Relaxed structures from a DFT study of B on Y's site in Y2O3 (Ia-3)

They can include metastable forms and reference structures, such as a clean host or a free molecule. Learned potentials proposed many of the starting structures, and made any amorphous part.

A periodic cell (BO48Y31, charge -2), relaxed in r2SCAN:
80
Lattice="0 0 -10.6087 0 10.6087 0 10.6087 0 0" pbc="T T T"
Y 5.298 5.348 -10.589
Y 7.965 7.636 -10.58
Y 2.727 8.358 -10.56
Y 5.298 10.606 -10.561
O 4.019 1.564 -9.853
O 6.795 3.942 -9.592
O 9.188 9.253 -9.561
O 1.509 6.774 -9.532
O 4.426 8.946 -9.378
O 9.556 1.531 -9.26
O 1.024 3.852 -9.261
O 6.397 6.783 -9.218
O 6.728 1.044 -9.115
O 3.904 4.313 -9.129
O 9.264 6.359 -9.101
O 1.422 9.889 -8.969
Y 5.257 2.608 -8.34
Y 0.052 8.012 -8.193
Y 2.287 5.3 -7.961
Y 7.606 5.326 -7.961
Y 8.303 10.602 -7.956
Y 10.604 2.667 -7.667
Y 5.256 8.031 -7.593
B 1.436 10.202 -7.607
O 1.421 0.912 -7.147
O 9.248 4.251 -6.817
O 3.883 6.329 -6.821
O 6.69 9.606 -6.817
O 6.389 3.852 -6.716
O 0.988 6.692 -6.678
O 9.396 9.022 -6.667
O 4.426 1.698 -6.549
O 9.185 1.355 -6.373
O 1.486 3.847 -6.373
O 6.763 6.685 -6.338
O 4.047 9.071 -6.071
Y 5.296 0.037 -5.367
Y 2.723 2.277 -5.364
Y 2.614 7.676 -5.368
Y 0.066 10.452 -5.389
Y 7.949 2.984 -5.341
Y -0.001 5.272 -5.291
Y 5.27 5.297 -5.345
Y 7.894 8.277 -5.275
O 6.838 1.401 -4.255
O 3.771 3.914 -4.282
O 9.111 6.66 -4.245
O 1.495 9.2 -4.157
O 1.047 1.46 -4.027
O 9.538 3.794 -3.937
O 4.267 6.78 -3.924
O 6.367 9.152 -3.895
O 3.926 1.061 -3.786
O 6.671 4.272 -3.835
O 1.358 6.341 -3.813
O 9.261 9.54 -3.82
Y 5.311 2.654 -2.999
Y 0.004 7.951 -2.965
Y 2.318 0.014 -2.656
Y 7.63 0.01 -2.67
Y 3.01 5.338 -2.675
Y 8.279 5.3 -2.653
Y 0.017 2.658 -2.358
Y 5.302 7.986 -2.324
O 9.26 1.064 -1.512
O 1.368 4.293 -1.535
O 6.681 6.365 -1.493
O 3.929 9.583 -1.519
O 6.392 1.505 -1.41
O 4.281 3.881 -1.416
O 9.548 6.806 -1.371
O 1.036 9.136 -1.3
O 1.487 1.419 -1.099
O 9.138 3.942 -1.054
O 6.849 9.238 -1.061
O 3.782 6.725 -1.037
Y 0.003 0.069 -0.027
Y 7.939 2.33 -0.019
Y 2.683 3.018 -0.028
Y 0.012 5.352 -0.005

A periodic cell (BO48Y31, charge -1, atomic moments summing to 0.5 μB), relaxed in r2SCAN:
80
Lattice="0 0 -10.6087 0 10.6087 0 10.6087 0 0" pbc="T T T"
Y 0.048 5.336 -10.605
Y 5.326 5.321 -10.589
Y 8.014 7.63 -10.58
Y 2.76 8.347 -10.547
Y 5.328 10.604 -10.543
O 4.035 1.552 -9.827
O 6.82 3.927 -9.579
O 1.54 6.77 -9.512
O 9.215 9.235 -9.534
O 4.43 8.969 -9.312
O 9.571 1.512 -9.238
O 1.062 3.853 -9.243
O 6.437 6.774 -9.208
O 6.753 1.033 -9.095
O 3.945 4.308 -9.093
O 9.302 6.351 -9.079
O 1.447 9.925 -9.025
Y 5.283 2.584 -8.314
Y 0.083 7.957 -8.192
Y 7.65 5.284 -7.952
Y 2.324 5.296 -7.94
Y 8.33 10.604 -7.937
Y 0.012 2.671 -7.661
Y 5.367 7.952 -7.666
B 1.643 10.294 -7.707
O 1.44 0.946 -7.163
O 9.264 4.233 -6.791
O 3.911 6.455 -6.806
O 1.716 9.254 -6.807
O 6.663 9.57 -6.791
O 6.392 3.834 -6.696
O 0.985 6.621 -6.666
O 9.491 9.069 -6.669
O 4.43 1.574 -6.556
O 1.524 3.825 -6.365
O 9.223 1.343 -6.339
O 6.827 6.669 -6.343
Y 2.764 2.272 -5.353
Y 5.378 0.057 -5.296
Y 7.976 2.973 -5.33
Y 0.031 5.237 -5.266
Y 5.311 5.314 -5.325
Y 2.579 7.669 -5.345
Y 7.964 8.268 -5.275
Y 0.123 10.454 -5.329
O 6.85 1.375 -4.256
O 3.815 3.917 -4.287
O 9.151 6.657 -4.226
O 1.543 9.19 -4.075
O 1.096 1.448 -4.023
O 9.553 3.772 -3.917
O 4.292 6.794 -3.925
O 6.428 9.128 -3.895
O 3.974 1.049 -3.776
O 6.698 4.27 -3.826
O 1.409 6.355 -3.831
O 9.313 9.546 -3.813
Y 5.339 2.657 -2.981
Y 0.042 7.944 -2.935
Y 3.042 5.336 -2.67
Y 2.369 0.011 -2.612
Y 8.311 5.292 -2.635
Y 7.665 10.606 -2.645
Y 0.051 2.654 -2.345
Y 5.337 7.976 -2.313
O 9.281 1.066 -1.512
O 1.4 4.297 -1.532
O 6.712 6.353 -1.476
O 3.973 9.573 -1.487
O 6.421 1.497 -1.402
O 4.306 3.875 -1.407
O 9.583 6.795 -1.354
O 1.07 9.122 -1.267
O 1.508 1.418 -1.077
O 9.173 3.931 -1.035
O 3.821 6.716 -1.028
O 6.886 9.23 -1.045
Y 0.01 0.059 -0.03
Y 7.966 2.322 -0.005
Y 2.708 3.014 -0.012

A periodic cell (BO48Y31, charge +1, atomic moments summing to 0.8 μB), relaxed in r2SCAN:
80
Lattice="0 0 -10.6087 0 10.6087 0 10.6087 0 0" pbc="T T T"
O 3.98 1.523 -9.827
O 6.747 3.903 -9.568
O 1.487 6.664 -9.573
O 9.123 9.237 -9.568
O 4.385 8.933 -9.388
O 9.577 1.503 -9.223
O 1.028 3.824 -9.241
O 6.327 6.822 -9.215
O 1.317 9.478 -9.215
O 6.713 1.024 -9.1
O 3.911 4.29 -9.099
O 9.203 6.331 -9.122
Y 5.25 2.589 -8.377
Y 10.597 7.929 -8.294
Y 2.304 5.316 -7.977
Y 7.573 5.286 -7.982
Y 8.332 10.606 -7.96
Y 10.592 2.697 -7.655
Y 5.31 7.994 -7.627
O 9.221 4.238 -6.856
O 3.907 6.459 -6.809
O 6.671 9.582 -6.777
B 3.095 0.186 -6.74
O 1.785 0.592 -6.652
O 4.06 1.254 -6.749
O 6.287 3.748 -6.683
O 1.029 6.768 -6.68
O 9.563 9.1 -6.673
O 9.247 1.38 -6.355
O 1.473 3.851 -6.375
O 6.793 6.675 -6.371
O 3.6 9.519 -6.441
Y 7.968 2.998 -5.323
Y 5.301 5.327 -5.326
Y 10.589 5.3 -5.31
Y 2.602 7.631 -5.314
Y 7.967 8.273 -5.312
Y 0.018 10.547 -5.277
Y 5.411 0.009 -5.234
Y 2.634 2.373 -5.205
O 6.831 1.377 -4.289
O 3.815 3.954 -4.278
O 9.116 6.667 -4.272
O 1.51 9.223 -4.227
O 1.038 1.519 -3.957
O 4.248 6.843 -3.967
O 9.556 3.809 -3.948
O 1.378 6.352 -3.864
O 6.348 9.114 -3.941
O 3.954 1.081 -3.831
O 6.685 4.271 -3.847
O 9.244 9.546 -3.818
Y 5.329 2.687 -2.97
Y 0.003 7.946 -2.985
Y 2.997 5.339 -2.66
Y 8.287 5.301 -2.654
Y 2.324 0.01 -2.635
Y 7.643 10.602 -2.626
Y 10.596 2.666 -2.312
Y 5.297 7.959 -2.304
O 9.237 1.048 -1.496
O 1.363 4.291 -1.536
O 6.674 6.342 -1.486
O 3.927 9.573 -1.527
O 6.39 1.499 -1.413
O 4.26 3.86 -1.412
O 9.556 6.801 -1.384
O 1.029 9.142 -1.398
O 1.482 1.402 -1.074
O 3.801 6.691 -1.066
O 6.818 9.224 -1.075
O 9.101 3.924 -1.05
Y 0.017 0.035 -0.011
Y 5.293 0.027 -0.008
Y 7.948 2.305 -0.001
Y 2.658 3.008 -0.028
Y 5.276 5.316 -0.004
Y 10.599 5.307 -0.015
Y 7.954 7.619 -0.009
Y 2.631 8.307 -0.01

A periodic cell (BO48Y31, charge +3, atomic moments summing to 0.9 μB), relaxed in r2SCAN:
80
Lattice="0 0 -10.6087 0 10.6087 0 10.6087 0 0" pbc="T T T"
Y 5.275 5.293 -10.598
Y 7.949 7.634 -10.603
O 6.772 3.95 -9.558
O 1.458 6.769 -9.518
O 9.231 9.238 -9.538
O 3.572 1.121 -9.442
O 9.542 1.52 -9.251
O 1.006 3.88 -9.264
O 6.246 6.904 -9.234
O 1.74 10.067 -9.231
O 6.662 1.044 -9.126
O 3.888 4.175 -9.105
O 9.195 6.37 -9.088
O 4.024 9.378 -9.136
B 3.064 10.459 -9.108
Y 5.288 2.629 -8.262
Y 10.551 7.884 -8.248
Y 8.322 0.011 -7.966
Y 2.303 5.29 -7.96
Y 7.529 5.351 -7.962
Y 10.459 2.823 -7.705
Y 5.257 8.023 -7.632
O 9.171 4.314 -6.828
O 3.873 6.454 -6.805
O 6.633 9.6 -6.806
O 6.332 3.849 -6.707
O 0.997 6.713 -6.659
O 9.551 9.115 -6.664
O 2.919 10.452 -6.661
O 4.429 1.731 -6.47
O 9.276 1.395 -6.385
O 1.446 3.763 -6.418
O 6.699 6.744 -6.376
O 3.648 9.352 -6.232
Y 5.362 0.109 -5.272
Y 7.93 3.012 -5.313
Y 5.273 5.329 -5.316
Y 10.563 5.268 -5.271
Y 7.897 8.287 -5.306
Y 2.741 2.355 -5.234
Y 2.546 7.532 -5.233
Y 10.533 10.525 -5.197
O 9.085 6.674 -4.272
O 6.846 1.391 -4.249
O 3.78 3.95 -4.232
O 1.446 9.183 -4.239
O 1.054 1.46 -4.026
O 9.521 3.794 -3.942
O 4.217 6.805 -3.921
O 6.335 9.14 -3.919
O 6.656 4.281 -3.846
O 1.337 6.305 -3.787
O 9.214 9.563 -3.803
O 3.956 1.06 -3.747
Y 5.313 2.689 -2.968
Y 10.564 7.923 -2.967
Y 8.257 5.306 -2.651
Y 2.324 10.594 -2.671
Y 7.615 0.009 -2.639
Y 2.984 5.299 -2.614
Y 10.596 2.661 -2.353
Y 5.296 7.95 -2.321
O 9.232 1.066 -1.51
O 1.366 4.257 -1.476
O 6.659 6.353 -1.466
O 3.929 9.552 -1.457
O 6.335 1.502 -1.37
O 9.519 6.809 -1.369
O 1.021 9.097 -1.353
O 4.231 3.788 -1.344
O 1.496 1.393 -1.125
O 9.116 3.941 -1.057
O 3.789 6.682 -1.024
O 6.797 9.251 -1.013
Y 2.61 8.265 -0.076
Y 5.374 0.017 -0.048
Y 0.004 0.068 -0.043
Y 7.945 2.349 -0.011
Y 2.583 2.981 -0.004
Y 10.581 5.332 -0.036

A periodic cell (BO48Y31, charge +3, atomic moments summing to 0.9 μB), relaxed in r2SCAN:
80
Lattice="0 0 -10.6087 0 10.6087 0 10.6087 0 0" pbc="T T T"
Y 2.714 3.044 -10.549
Y 2.725 8.259 -10.547
O 3.809 1.366 -9.589
O 6.84 3.892 -9.602
O 9.364 9.357 -9.601
O 1.503 6.725 -9.536
B 10.426 10.304 -9.476
O 6.369 6.831 -9.257
O 6.767 1.025 -9.155
O 10.019 1.001 -9.21
O 1.042 3.806 -9.232
O 4.158 9.092 -9.215
O 1.091 9.735 -9.208
O 3.944 4.259 -9.13
O 9.23 6.386 -9.136
Y 5.351 2.648 -8.327
Y 10.597 7.836 -8.23
Y 7.621 5.288 -7.979
Y 2.973 0.045 -7.935
Y 2.327 5.287 -7.943
Y 8.25 10.578 -7.879
Y 0.059 2.606 -7.626
Y 5.279 7.914 -7.613
O 9.252 4.221 -6.85
O 1.382 1.005 -6.754
O 3.916 6.332 -6.78
O 6.657 9.528 -6.823
O 4.254 1.474 -6.738
O 6.351 3.795 -6.703
O 1.058 6.761 -6.658
O 9.545 9.092 -6.689
O 9.105 1.361 -6.397
O 1.491 3.882 -6.384
O 6.782 6.66 -6.374
O 3.761 9.232 -6.347
Y 10.579 -0.001 -5.283
Y 2.681 2.327 -5.333
Y 7.951 2.989 -5.325
Y 0.006 5.238 -5.334
Y 5.312 5.287 -5.308
Y 2.67 7.579 -5.277
Y 7.902 8.267 -5.322
Y 5.316 10.602 -5.342
O 6.795 1.367 -4.299
O 3.82 3.916 -4.256
O 9.111 6.653 -4.286
O 1.464 9.177 -4.146
O 3.975 1.06 -3.863
O 1.088 1.483 -3.924
O 9.563 3.806 -3.941
O 4.255 6.769 -3.901
O 6.305 9.095 -3.946
O 6.702 4.264 -3.813
O 1.354 6.299 -3.808
O 9.197 9.517 -3.846
Y 10.5 7.857 -3.132
Y 5.336 2.67 -3.007
Y 2.437 0.013 -2.845
Y 8.29 5.277 -2.651
Y 7.603 10.601 -2.687
Y 2.997 5.27 -2.647
Y 10.549 2.66 -2.375
Y 5.298 7.941 -2.315
O 9.114 1.213 -1.709
O 1.404 4.162 -1.469
O 6.739 6.39 -1.486
O 3.796 9.521 -1.475
O 6.314 1.485 -1.363
O 4.279 3.815 -1.373
O 9.662 6.875 -1.375
O 1.563 1.238 -1.058
O 0.835 0.073 -1.037
O 9.123 3.959 -1.02
O 3.805 6.69 -1.001
O 6.77 9.238 -1.023
Y 7.987 2.23 -0.097
Y 5.298 0.004 -0.008
Y 0.019 5.282 -0.013
Y 5.365 5.293 -0.017
Y 7.981 7.655 -0.033

A periodic cell (BO48Y31, charge +3, atomic moments summing to 0.9 μB), relaxed in r2SCAN:
80
Lattice="0 0 -10.6087 0 10.6087 0 10.6087 0 0" pbc="T T T"
Y 2.699 3.005 -10.599
Y 0.024 5.295 -10.595
Y 2.739 8.278 -10.554
Y 8.012 2.254 -10.536
B 10.34 10.386 -9.823
O 3.859 1.381 -9.573
O 6.876 3.889 -9.576
O 1.508 6.737 -9.555
O 9.26 9.351 -9.625
O 1.033 9.786 -9.452
O 9.875 1.058 -9.275
O 1.042 3.804 -9.245
O 6.369 6.824 -9.247
O 4.184 9.108 -9.224
O 6.749 1.026 -9.111
O 3.971 4.274 -9.106
O 9.239 6.408 -9.125
Y 5.335 2.662 -8.299
Y 0.006 7.921 -8.297
Y 2.972 0.059 -7.98
Y 2.332 5.298 -7.956
Y 7.636 5.305 -7.957
Y 8.284 10.559 -7.879
Y 0.063 2.587 -7.649
Y 5.279 7.921 -7.609
O 9.261 4.206 -6.859
O 1.387 0.988 -6.794
O 3.917 6.343 -6.771
O 6.663 9.522 -6.8
O 4.247 1.466 -6.733
O 6.369 3.803 -6.687
O 1.051 6.797 -6.686
O 9.56 9.078 -6.686
O 9.13 1.349 -6.389
O 1.504 3.882 -6.4
O 6.788 6.668 -6.364
O 3.751 9.248 -6.366
Y 0.02 5.24 -5.352
Y 2.682 2.328 -5.338
Y 7.983 2.978 -5.328
Y 5.317 5.287 -5.307
Y 2.656 7.605 -5.278
Y 7.923 8.261 -5.325
Y 0.006 10.595 -5.288
Y 5.299 10.602 -5.345
O 6.821 1.347 -4.279
O 3.84 3.907 -4.255
O 9.117 6.642 -4.278
O 1.464 9.194 -4.074
O 1.061 1.502 -3.981
O 9.599 3.781 -3.929
O 4.266 6.786 -3.913
O 6.327 9.111 -3.924
O 3.976 1.057 -3.835
O 6.721 4.247 -3.815
O 1.366 6.304 -3.832
O 9.206 9.536 -3.821
Y 10.511 7.842 -3.115
Y 5.361 2.668 -2.994
Y 2.408 0.111 -2.733
Y 3.025 5.292 -2.66
Y 7.568 10.526 -2.72
Y 8.319 5.233 -2.645
Y 0.127 2.695 -2.319
Y 5.294 7.927 -2.302
O 1.398 4.296 -1.49
O 6.741 6.358 -1.489
O 3.815 9.533 -1.463
O 6.516 1.495 -1.367
O 4.308 3.809 -1.378
O 9.642 6.829 -1.378
O 9.421 0.798 -1.348
O 1.685 1.479 -1.219
O 9.179 3.816 -1.04
O 3.825 6.692 -1.003
O 6.762 9.231 -1.044
O 10.391 10.543 -0.84
Y 5.319 0.025 -0.002
Y 5.355 5.287 -0.002
Y 7.97 7.64 -0.028

A periodic cell (BO48Y31, charge -2), relaxed in r2SCAN:
80
Lattice="0 0 -10.6087 0 10.6087 0 10.6087 0 0" pbc="T T T"
O 6.673 3.969 -9.653
O 3.787 1.387 -9.561
O 1.5 6.663 -9.526
O 9.477 9.409 -9.546
O 1.063 3.794 -9.255
O 6.398 6.851 -9.264
O 6.584 0.959 -9.18
O 4.167 9.106 -9.236
B 10.575 10.266 -9.182
O 3.938 4.28 -9.12
O 9.214 6.365 -9.131
O 1.195 9.558 -9.083
O 8.845 2.301 -8.822
Y 5.311 2.634 -8.349
Y 10.592 7.791 -8.204
Y 2.987 0.028 -7.963
Y 8.339 0.219 -7.998
Y 7.643 5.195 -8.006
Y 2.332 5.253 -7.953
Y 0.01 2.558 -7.707
Y 5.333 7.978 -7.648
O 3.961 6.345 -6.825
O 6.715 9.59 -6.84
O 1.453 1.009 -6.74
O 4.269 1.484 -6.719
O 6.362 3.78 -6.705
O 9.249 4.323 -6.728
O 1.09 6.741 -6.658
O 9.559 9.052 -6.693
O 1.508 3.892 -6.365
O 6.82 6.658 -6.404
O 3.832 9.228 -6.376
O 9.145 1.362 -6.243
Y 5.324 0.004 -5.334
Y 2.637 2.278 -5.298
Y 8.005 3.008 -5.287
Y 0.035 5.247 -5.272
Y 5.334 5.296 -5.336
Y 2.685 7.602 -5.315
Y 7.965 8.298 -5.338
Y 0.011 10.574 -5.329
O 1.493 9.198 -4.359
O 6.776 1.397 -4.292
O 3.81 3.94 -4.291
O 9.117 6.66 -4.289
O 1.008 1.467 -3.971
O 6.339 9.11 -3.956
O 3.924 1.016 -3.86
O 9.595 3.816 -3.893
O 4.306 6.799 -3.945
O 6.691 4.276 -3.81
O 1.415 6.344 -3.833
O 9.219 9.548 -3.827
Y 5.27 2.642 -3.029
Y 0.021 7.963 -3.025
Y 7.634 0.04 -2.664
Y 3.012 5.326 -2.662
Y 8.326 5.314 -2.656
Y 2.284 10.574 -2.642
Y 0.029 2.578 -2.274
Y 5.324 7.981 -2.322
O 9.07 1.254 -1.652
O 1.39 4.343 -1.489
O 6.73 6.408 -1.476
O 1.231 8.922 -1.549
O 3.962 9.549 -1.531
O 6.214 1.463 -1.424
O 4.29 3.872 -1.405
O 9.57 6.818 -1.383
O 1.731 1.518 -1.273
O 3.804 6.72 -1.063
O 9.118 4.001 -1.033
O 6.838 9.252 -1.023
Y 7.9 2.37 -0.086
Y 2.662 2.994 -0.052
Y 2.586 8.29 -0.053
Y 0.012 5.286 -0.02
Y 5.282 5.366 -0.006
Y 8.011 7.67 -0.035
Y 5.252 10.604 -0.034

A periodic cell (BO96Y63), relaxed in r2SCAN:
160
Lattice="-10.6087 -10.6087 0 -10.6087 0 -10.6087 0 -10.6087 -10.6087" pbc="T T T"
O -12.289 -12.089 -20.001
O -14.896 -14.446 -19.826
O -17.305 -16.988 -19.715
Y -13.606 -15.914 -18.559
Y -12.903 -10.545 -18.613
Y -15.894 -13.243 -18.212
Y -10.649 -7.951 -18.212
O -17.283 -14.858 -17.396
O -14.524 -11.634 -17.391
O -9.23 -9.594 -17.428
O -16.976 -19.741 -17.325
O -14.868 -17.411 -17.284
O -11.593 -12.078 -17.278
O -14.404 -14.529 -16.95
O -19.715 -17.268 -16.916
O -12.078 -9.214 -16.864
Y -13.265 -18.229 -15.89
Y -15.899 -15.912 -15.913
Y -10.623 -15.89 -15.925
Y -18.553 -13.601 -15.9
Y -13.234 -12.89 -15.935
Y -10.608 -10.598 -15.9
Y -7.966 -8.302 -15.916
Y -10.602 -5.288 -15.886
O -14.459 -19.849 -14.904
O -17.408 -17.293 -14.884
O -12.101 -14.524 -14.869
O -9.104 -11.992 -14.843
O -14.41 -9.212 -14.846
O -11.636 -17.407 -14.531
O -16.948 -14.427 -14.536
O -14.854 -12.089 -14.54
O -9.557 -9.097 -14.525
O -11.645 -6.765 -14.503
O -14.531 -16.96 -14.41
O -9.244 -14.89 -14.407
O -19.846 -14.816 -14.368
O -11.977 -11.651 -14.406
O -6.701 -9.577 -14.438
Y -15.925 -18.584 -13.613
Y -10.609 -13.259 -13.592
Y -18.219 -15.931 -13.276
Y -12.903 -15.91 -13.256
Y -13.588 -10.602 -13.264
Y -8.305 -10.608 -13.247
Y -3.034 -10.6 -13.248
Y -12.92 -5.286 -13.24
Y -10.696 -18.602 -12.91
Y -15.862 -13.275 -12.95
Y -5.328 -13.276 -12.916
Y -10.605 -7.949 -12.907
O -12.162 -19.995 -12.297
O -9.217 -17.084 -12.061
O -14.518 -14.868 -12.105
O -17.275 -11.679 -12.121
O -6.714 -11.681 -12.099
O -11.985 -9.553 -12.091
O -9.234 -6.33 -12.095
O -11.628 -14.423 -11.974
O -9.58 -12.097 -11.968
O -4.371 -9.154 -11.999
O -14.865 -9.122 -11.973
O -6.361 -6.798 -11.997
O -11.64 -3.769 -11.954
O -20.166 -11.883 -11.841
O -17.379 -14.552 -11.681
O -14.403 -11.993 -11.655
O -3.857 -12.005 -11.661
O -12.108 -17.248 -11.637
O -6.829 -14.564 -11.645
O -9.122 -9.22 -11.641
O -12.1 -6.661 -11.63
B -20.045 -10.837 -10.883
Y -15.887 -15.947 -10.62
Y -10.612 -15.945 -10.588
Y -5.316 -15.921 -10.604
Y -13.244 -13.615 -10.601
Y -18.442 -12.997 -10.63
Y -7.969 -12.927 -10.595
Y -15.871 -10.617 -10.612
Y -10.605 -10.607 -10.599
Y -5.329 -10.616 -10.603
Y -13.247 -8.299 -10.599
Y -2.641 -8.334 -10.63
Y -7.96 -7.599 -10.601
Y -10.616 -5.293 -10.602
Y -13.297 -2.96 -10.58
Y -7.962 -18.245 -10.537
O -12.104 -11.988 -9.551
O -17.356 -9.24 -9.579
O -14.421 -6.69 -9.561
O -3.838 -6.684 -9.575
O -9.125 -3.825 -9.565
O -9.22 -0.656 -9.578
O -9.122 -14.54 -9.544
O -6.843 -9.226 -9.549
O -9.54 -17.402 -9.197
O -14.879 -14.419 -9.236
O -16.997 -12.125 -9.232
O -6.377 -12.116 -9.207
O -11.644 -9.109 -9.213
O -9.572 -6.76 -9.22
O -11.988 -14.882 -9.109
O -9.243 -11.652 -9.096
O -14.519 -9.58 -9.114
O -4.002 -9.588 -9.121
O -1.264 -8.88 -9.082
O -6.698 -6.319 -9.125
O -11.967 -4.278 -9.089
Y -10.701 -2.582 -8.381
Y -10.613 -13.27 -8.289
Y -15.887 -7.959 -8.298
Y -5.311 -7.96 -8.313
Y -18.217 -10.553 -7.975
Y -8.317 -5.27 -7.952
Y -2.999 -5.334 -7.96
Y -8.301 -15.911 -7.932
Y -12.906 -10.611 -7.942
Y -7.619 -10.607 -7.943
Y -10.607 -7.946 -7.6
Y -5.302 -2.668 -7.604
O -14.541 -11.658 -6.807
O -9.235 -9.558 -6.763
O -11.993 -6.357 -6.787
O -1.379 -6.301 -6.753
O -6.689 -4.261 -6.79
O -9.556 -14.402 -6.657
O -11.639 -12.091 -6.663
O -6.357 -9.102 -6.676
O -4.265 -6.808 -6.677
O -9.589 -3.776 -6.707
O -6.835 -1.378 -6.388
O -6.795 -11.972 -6.313
O -12.091 -9.23 -6.326
O -9.109 -6.661 -6.346
O -3.81 -3.932 -6.347
Y -13.271 -12.917 -5.3
Y -10.627 -10.592 -5.282
Y -5.261 -10.583 -5.328
Y -7.945 -8.274 -5.31
Y -2.636 -7.593 -5.287
Y -5.306 -5.305 -5.298
Y -7.975 -2.996 -5.301
Y -5.325 -0.018 -5.307
O -9.109 -11.982 -4.195
O -6.787 -6.686 -4.243
O -1.472 -3.885 -4.214
O -4.299 -1.528 -3.954
O -9.513 -9.118 -3.866
O -6.376 -3.833 -3.92
O -11.999 -11.654 -3.812
O -6.651 -9.546 -3.814
O -3.92 -6.326 -3.795
Y -10.657 -13.223 -2.956
Y -5.279 -7.939 -2.983
Y -8.225 -10.603 -2.745
Y -7.637 -5.339 -2.637
O -3.95 -4.281 -1.49
O -6.367 -6.837 -1.351
O -9.161 -9.569 -0.792

A periodic cell (BO96Y63, charge +2), relaxed in r2SCAN:
160
Lattice="-10.6087 -10.6087 0 -10.6087 0 -10.6087 0 -10.6087 -10.6087" pbc="T T T"
B -10.966 -10.89 -20.547
O -12.035 -11.915 -20.15
O -14.837 -14.376 -19.834
O -17.269 -16.911 -19.704
Y -13.612 -15.909 -18.55
Y -12.953 -10.671 -18.479
Y -10.574 -8.032 -18.266
Y -15.943 -13.284 -18.207
O -17.324 -14.876 -17.374
O -14.561 -11.696 -17.382
O -9.262 -9.623 -17.393
O -17.012 -19.735 -17.315
O -14.875 -17.42 -17.28
O -11.68 -12.145 -17.259
O -19.752 -17.351 -16.988
O -12.119 -9.242 -17.01
O -14.45 -14.556 -16.941
Y -13.252 -18.228 -15.906
Y -15.928 -15.935 -15.901
Y -10.612 -15.92 -15.901
Y -18.588 -13.613 -15.884
Y -13.294 -12.965 -15.864
Y -10.642 -10.631 -15.871
Y -5.333 -10.605 -15.929
Y -7.975 -8.316 -15.886
O -14.422 -19.86 -14.871
O -17.421 -17.316 -14.858
O -9.14 -11.984 -14.86
O -14.418 -9.233 -14.875
O -12.118 -14.568 -14.847
O -11.633 -17.425 -14.521
O -16.993 -14.447 -14.513
O -14.915 -12.111 -14.515
O -9.589 -9.123 -14.526
O -11.669 -6.802 -14.547
O -14.538 -16.979 -14.412
O -19.888 -14.898 -14.42
O -9.23 -14.859 -14.432
O -12.019 -11.676 -14.394
O -6.683 -9.572 -14.416
Y -15.896 -18.579 -13.594
Y -10.621 -13.284 -13.587
Y -18.247 -15.939 -13.257
Y -3.001 -10.661 -13.299
Y -13.641 -10.615 -13.252
Y -12.93 -5.323 -13.266
Y -12.914 -15.964 -13.243
Y -8.309 -10.614 -13.249
Y -10.47 -18.539 -12.903
Y -15.959 -13.283 -12.908
Y -5.305 -13.252 -12.915
Y -10.628 -7.962 -12.913
O -9.227 -16.845 -12.091
O -14.561 -14.881 -12.119
O -17.472 -11.705 -12.085
O -6.668 -11.627 -12.091
O -12.019 -9.559 -12.104
O -9.248 -6.354 -12.088
O -11.807 -20.356 -12.022
O -11.687 -14.449 -11.978
O -9.569 -12.111 -11.983
O -14.921 -9.123 -11.99
O -4.112 -9.103 -11.98
O -6.354 -6.822 -11.988
O -11.57 -3.745 -11.982
O -3.797 -11.978 -11.657
O -12.059 -17.406 -11.644
O -17.455 -14.541 -11.609
O -6.771 -14.504 -11.649
O -14.517 -11.986 -11.634
O -9.133 -9.23 -11.649
O -12.118 -6.659 -11.65
Y -7.927 -18.169 -10.628
Y -10.62 -15.907 -10.595
Y -5.284 -15.88 -10.597
Y -13.292 -13.601 -10.615
Y -7.957 -12.912 -10.604
Y -15.97 -10.568 -10.624
Y -10.624 -10.61 -10.613
Y -5.288 -10.613 -10.602
Y -2.572 -8.39 -10.561
Y -13.286 -8.298 -10.613
Y -7.961 -7.623 -10.603
Y -10.612 -5.317 -10.604
Y -5.293 -5.34 -10.619
Y -13.241 -2.96 -10.625
Y -18.547 -12.932 -10.548
O -9.118 -14.54 -9.558
O -12.121 -11.983 -9.584
O -6.763 -9.232 -9.586
O -14.416 -6.673 -9.553
O -3.754 -6.725 -9.587
O -17.424 -9.205 -9.542
O -9.131 -3.875 -9.539
O -9.642 -0.889 -9.513
O -0.778 -9.589 -9.333
O -9.599 -17.432 -9.24
O -14.91 -14.424 -9.243
O -17.105 -12.108 -9.22
O -6.333 -12.093 -9.226
O -11.678 -9.104 -9.24
O -9.567 -6.778 -9.233
O -12.011 -14.851 -9.116
O -9.236 -11.65 -9.123
O -14.574 -9.576 -9.141
O -3.86 -9.57 -9.094
O -6.671 -6.353 -9.11
O -11.992 -4.225 -9.113
Y -10.617 -13.258 -8.309
Y -5.286 -7.957 -8.309
Y -15.918 -7.935 -8.297
Y -10.644 -2.687 -8.283
Y -8.313 -15.918 -7.955
Y -12.935 -10.602 -7.979
Y -7.612 -10.608 -7.971
Y -18.272 -10.532 -7.964
Y -8.296 -5.304 -7.95
Y -2.998 -5.309 -7.969
Y -10.624 -7.95 -7.625
Y -5.337 -2.66 -7.619
O -1.372 -6.402 -6.853
O -14.569 -11.65 -6.823
O -9.233 -9.56 -6.832
O -11.993 -6.341 -6.796
O -6.694 -4.25 -6.795
O -9.585 -14.429 -6.67
O -11.665 -12.096 -6.703
O -6.335 -9.12 -6.709
O -4.267 -6.789 -6.689
O -9.569 -3.802 -6.688
O -12.105 -9.236 -6.357
O -9.121 -6.669 -6.37
O -3.828 -3.918 -6.373
O -6.846 -1.351 -6.388
O -6.843 -11.985 -6.325
Y -13.298 -12.901 -5.364
Y -7.948 -8.264 -5.367
Y -10.611 -10.595 -5.334
Y -5.307 -10.612 -5.317
Y -2.663 -7.621 -5.325
Y -0.008 -5.355 -5.345
Y -5.311 -5.292 -5.312
Y -7.972 -2.98 -5.301
O -6.802 -6.665 -4.271
O -1.513 -3.925 -4.289
O -9.163 -12.015 -4.095
O -9.574 -9.089 -4.021
O -12.019 -11.653 -3.866
O -6.664 -9.536 -3.861
O -6.341 -3.782 -3.934
O -4.268 -1.482 -3.937
O -3.921 -6.335 -3.818
Y -10.739 -13.316 -3.114
Y -5.313 -7.922 -3.003
Y -8.235 -10.454 -2.733
Y -7.597 -5.268 -2.653
O -3.877 -4.226 -1.482
O -6.299 -6.73 -1.385
O -8.796 -8.998 -1.327
O -10.94 -10.839 -0.872
